Computed properties of Pd2AgAuSb8 (I4/mmm)

Pd2AgAuSb8 was derived from PdAuSn4 (P4/mmm) by replacing Sn by Sb, then replacing 50% of the Au by Ag in an ordered pattern.

Method
PBEsol: plane-wave DFT (VASP), gave the structure
HSE06: hybrid DFT (VASP), at the PBEsol geometry
SevenNet-l3i5: machine-learned potential, relaxed for itself
r2SCAN: meta-GGA DFT (VASP), relaxed for itself

Computing times, on virtual CPUs of a shared AMD EPYC server
Method | k-points | One run
PBEsol (VASP) | 5×5×5 | not given
r2SCAN (VASP) | 5×5×5 | not given
rMS-RPBEl (VASP) | 5×5×5 | not given
HSE06 (VASP) | 6×6×6 | not given
HSEsol (VASP) | 6×6×6 | not given
SevenNet-l3i5 | n/a | under 1 s on 1 CPU
PBEsol+DMFT (w2dynamics) | 6×6×6 | 9.5 min on 8 CPUs
One run is the wall time to compute the 12-atom cell from scratch, at fixed geometry with those k-points, plus any analysis of its bands, orbitals and charges, which differs between methods. HSE06 (VASP) takes its exact exchange from every second k-point along each axis. HSEsol (VASP) takes its exact exchange from every second k-point along each axis. DMFT's k-points and times are for primitive cells, which can have fewer atoms, and one run covers its bands and all the iterations of its loop.

PBEsol: This metal's shear constants change too much with the k-mesh or smearing to give. HSE06 tends to make a metal's bands too wide and its moments too large, so a GGA is often nearer to measurement. The density of states is a broadened average over interpolated bands, and can be 20% or more from the value at the Fermi level itself.

Structure
The crystal is tetragonal (I4/mmm). Its primitive cell in extended XYZ format, in Å:
12
Lattice="-4.6615 4.6615 0 -4.6615 -4.6615 0 4.6615 0 6.7762" pbc="T T T"
Pd 0 0 0
Pd -4.661 0 0
Sb -4.67 -2.331 1.629
Sb -4.652 2.331 1.629
Sb -0.009 2.331 5.148
Sb 0.009 -2.331 5.148
Sb -6.992 -0.009 1.629
Sb -2.331 0.009 1.629
Sb 2.331 -0.009 5.148
Sb -2.331 0.009 5.148
Ag -2.331 -2.331 3.388
Au -2.331 2.331 3.388

Properties
Property | PBEsol | HSE06 | SevenNet-l3i5 | r2SCAN
Formation energy (eV/atom) | −0.109 | n/a | −0.070 | −0.031
Volume per atom (Å³) | 24.54 | n/a | 25.48 | 25.27
Bulk modulus (GPa) | 88 | n/a | n/a | n/a
Density of states within 0.4 eV of E_F (states/eV per atom) | 0.40 | 0.34 | n/a | 0.41

It has no band gap in PBEsol, and the states at the Fermi level are mainly Sb p and Pd d. It has none in HSE06 or HSEsol either. Dynamical mean-field theory (PBEsol+DMFT in w2dynamics; U = 5.1 eV and J = 0.7 eV on Pd d; a static U of 2 eV on Sb p) describes the paramagnet at 600 K. Such results depend on U and J, and some true Mott insulators stay metals. The paramagnet is a Fermi liquid. It has a mass enhancement of 1.0 and no large unscreened d moment.

Stability
At 0 K, PBEsol finds no imaginary vibration at the zone centre, though SevenNet-l3i5 finds it unstable, with imaginary vibration at the zone centre (down to 26i cm⁻¹).